Relaxed structures: W4S4Te3Se

A uniaxial stress strained W4S4Te3Se along [010]. Positive strain is tensile. Indices refer to the conventional cell of the ordered crystal (Cm). On the hexagonal axes of the simpler crystal in which Te and Se aren't told apart, [010] is of the type <11-20>. The atoms and the rest of the lattice relaxed, so that the only stress is the imposed one.

W4S4Te3Se (Cm), -0.8% uniaxial strain along [010], relaxed in r2SCAN+D3(BJ) (VASP):
{"group": "Cm", "cell": {"a": 27.107, "b": 3.282, "c": 5.734, "beta": 102.17}, "sites": [["S", "2a", 0.0506, 0, 0.3839], ["S", "2a", 0.0507, 0.5, 0.8838], ["S", "2a", 0.4358, 0, 0.7702], ["S", "2a", 0.4359, 0.5, 0.2688], ["Se", "2a", 0.3088, 0.5, 0.8084], ["Te", "2a", 0.1734, 0.5, 0.6728], ["Te", "2a", 0.1749, 0, 0.1759], ["Te", "2a", 0.3173, 0, 0.3177], ["W", "2a", 0.246, 0.5, 0.0747], ["W", "2a", 0.2461, 0, 0.5826], ["W", "2a", 0.4932, 0, 0.4938], ["W", "2a", 0.4934, 0.5, 0.9937]]}

W4S4Te3Se (Cm), -0.8% uniaxial strain along [010], relaxed in rev-vdW-DF2 (VASP):
{"group": "Cm", "cell": {"a": 27.089, "b": 3.286, "c": 5.74, "beta": 102.19}, "sites": [["S", "2a", 0.0513, 0, 0.3845], ["S", "2a", 0.0514, 0.5, 0.8843], ["S", "2a", 0.4353, 0, 0.7695], ["S", "2a", 0.4354, 0.5, 0.268], ["Se", "2a", 0.3096, 0.5, 0.8096], ["Te", "2a", 0.1724, 0.5, 0.6721], ["Te", "2a", 0.1739, 0, 0.175], ["Te", "2a", 0.3181, 0, 0.3186], ["W", "2a", 0.2459, 0.5, 0.0749], ["W", "2a", 0.246, 0, 0.5825], ["W", "2a", 0.4933, 0, 0.4937], ["W", "2a", 0.4935, 0.5, 0.9936]]}

W4S4Te3Se (Cm), -1.6% uniaxial strain along [010], relaxed in r2SCAN+D3(BJ) (VASP):
{"group": "Cm", "cell": {"a": 27.145, "b": 3.255, "c": 5.742, "beta": 102.17}, "sites": [["S", "2a", 0.0507, 0, 0.3833], ["S", "2a", 0.0507, 0.5, 0.8831], ["S", "2a", 0.4358, 0, 0.7695], ["S", "2a", 0.4359, 0.5, 0.268], ["Se", "2a", 0.3089, 0.5, 0.8094], ["Te", "2a", 0.1733, 0.5, 0.6735], ["Te", "2a", 0.1748, 0, 0.1765], ["Te", "2a", 0.3174, 0, 0.3186], ["W", "2a", 0.246, 0.5, 0.0748], ["W", "2a", 0.2461, 0, 0.5826], ["W", "2a", 0.4932, 0, 0.4935], ["W", "2a", 0.4934, 0.5, 0.9934]]}

W4S4Te3Se (Cm), -1.6% uniaxial strain along [010], relaxed in rev-vdW-DF2 (VASP):
{"group": "Cm", "cell": {"a": 27.128, "b": 3.259, "c": 5.748, "beta": 102.2}, "sites": [["S", "2a", 0.0514, 0, 0.3839], ["S", "2a", 0.0515, 0.5, 0.8837], ["S", "2a", 0.4353, 0, 0.7688], ["S", "2a", 0.4354, 0.5, 0.2673], ["Se", "2a", 0.3097, 0.5, 0.8104], ["Te", "2a", 0.1723, 0.5, 0.6727], ["Te", "2a", 0.1737, 0, 0.1755], ["Te", "2a", 0.3182, 0, 0.3194], ["W", "2a", 0.2459, 0.5, 0.0749], ["W", "2a", 0.246, 0, 0.5824], ["W", "2a", 0.4933, 0, 0.4936], ["W", "2a", 0.4935, 0.5, 0.9935]]}

W4S4Te3Se (Cm), -2.4% uniaxial strain along [010], relaxed in r2SCAN+D3(BJ) (VASP):
{"group": "Cm", "cell": {"a": 27.182, "b": 3.229, "c": 5.752, "beta": 102.18}, "sites": [["S", "2a", 0.0507, 0, 0.3824], ["S", "2a", 0.0508, 0.5, 0.8822], ["S", "2a", 0.4358, 0, 0.7684], ["S", "2a", 0.4359, 0.5, 0.2669], ["Se", "2a", 0.3089, 0.5, 0.8106], ["Te", "2a", 0.1732, 0.5, 0.6745], ["Te", "2a", 0.1747, 0, 0.1774], ["Te", "2a", 0.3175, 0, 0.3198], ["W", "2a", 0.246, 0.5, 0.0752], ["W", "2a", 0.2461, 0, 0.5829], ["W", "2a", 0.4932, 0, 0.493], ["W", "2a", 0.4934, 0.5, 0.9929]]}

W4S4Te3Se (Cm), -2.4% uniaxial strain along [010], relaxed in rev-vdW-DF2 (VASP):
{"group": "Cm", "cell": {"a": 27.169, "b": 3.233, "c": 5.76, "beta": 102.21}, "sites": [["S", "2a", 0.0514, 0, 0.3829], ["S", "2a", 0.0515, 0.5, 0.8826], ["S", "2a", 0.4353, 0, 0.7678], ["S", "2a", 0.4354, 0.5, 0.2662], ["Se", "2a", 0.3097, 0.5, 0.8116], ["Te", "2a", 0.1722, 0.5, 0.6739], ["Te", "2a", 0.1736, 0, 0.1765], ["Te", "2a", 0.3183, 0, 0.3208], ["W", "2a", 0.2458, 0.5, 0.0753], ["W", "2a", 0.246, 0, 0.5826], ["W", "2a", 0.4933, 0, 0.4931], ["W", "2a", 0.4935, 0.5, 0.993]]}

W4S4Te3Se (Cm), -2.4% uniaxial strain along [010], other dimensions held, relaxed in r2SCAN+D3(BJ) (VASP):
{"group": "Cm", "cell": {"a": 27.075, "b": 3.229, "c": 5.726, "beta": 102.16}, "sites": [["S", "2a", 0.051, 0, 0.3828], ["S", "2a", 0.0511, 0.5, 0.8826], ["S", "2a", 0.4354, 0, 0.7684], ["S", "2a", 0.4355, 0.5, 0.2668], ["Se", "2a", 0.3093, 0.5, 0.8107], ["Te", "2a", 0.1729, 0.5, 0.6741], ["Te", "2a", 0.1743, 0, 0.177], ["Te", "2a", 0.3179, 0, 0.3198], ["W", "2a", 0.246, 0.5, 0.0755], ["W", "2a", 0.2462, 0, 0.5829], ["W", "2a", 0.4932, 0, 0.4929], ["W", "2a", 0.4933, 0.5, 0.9929]]}

W4S4Te3Se (Cm), -2.4% uniaxial strain along [010], other dimensions held, relaxed in rev-vdW-DF2 (VASP):
{"group": "Cm", "cell": {"a": 27.049, "b": 3.233, "c": 5.732, "beta": 102.19}, "sites": [["S", "2a", 0.0517, 0, 0.3836], ["S", "2a", 0.0518, 0.5, 0.8833], ["S", "2a", 0.435, 0, 0.7679], ["S", "2a", 0.4351, 0.5, 0.2662], ["Se", "2a", 0.3101, 0.5, 0.8116], ["Te", "2a", 0.1719, 0.5, 0.6731], ["Te", "2a", 0.1732, 0, 0.1757], ["Te", "2a", 0.3187, 0, 0.3206], ["W", "2a", 0.2459, 0.5, 0.0754], ["W", "2a", 0.2461, 0, 0.5825], ["W", "2a", 0.4933, 0, 0.4932], ["W", "2a", 0.4935, 0.5, 0.9931]]}
